Ru2IrAg (Pmm2)

The starting structure is that of RuIr (P-6m2), with 1/2 of the Ir replaced by Ag in one ordered arrangement.

Structure relaxed by PBEsol in the program VASP. Relaxed separately: the machine-learned potential PET-OMAD-S.

Computing times, on virtual CPUs of a shared server
Method | k-points | One run
PBEsol (VASP) | 11×2×6 | 3.7 min on 12 CPUs
PET-OMAD-S | n/a | under 1 s on 1 CPU
One run is the wall time to compute the 16-atom cell from scratch, at fixed geometry with those k-points, plus any analysis of its bands, orbitals and charges, which differs between methods.

The density of states is a broadened average over interpolated bands, and can be 20% or more from the value at the Fermi level itself. The k-mesh alone can make changes of about 3% in the density of states, so its trend here is hardly resolved.

Formation energy (eV/atom): PBEsol gives 0.408, PET-OMAD-S gives 0.410
Volume per atom (Å³): PBEsol gives 14.32, PET-OMAD-S gives 14.25
Bulk modulus (GPa): PET-OMAD-S gives 260
Density of states within 0.4 eV of E_F (states/eV per atom): PBEsol gives 1.13

It has no band gap in PBEsol, and the states at the Fermi level are mainly Ru d and Ir d.

At 0 K, PET-OMAD-S finds no imaginary vibration at the zone centre. In PBEsol it is unstable against its elements.

The crystal is orthorhombic (Pmm2). Its primitive cell in POSCAR format:
Ru2IrAg
1.0
2.7129 0 0
0 17.7113 0
0 0 4.7699
Ru Ag Ir
8 4 4
Direct
0 0.6224 0.3188
0 0.3776 0.3188
0 0.1341 0.3738
0 0.8659 0.3738
0.5 0.6252 0.8022
0.5 0.3748 0.8022
0.5 0.1177 0.8493
0.5 0.8823 0.8493
0 0.5 0.9859
0 0.2492 0.9971
0 0.7508 0.9971
0.5 0 0.502
0 0 0.0144
0.5 0.5 0.488
0.5 0.2544 0.497
0.5 0.7456 0.497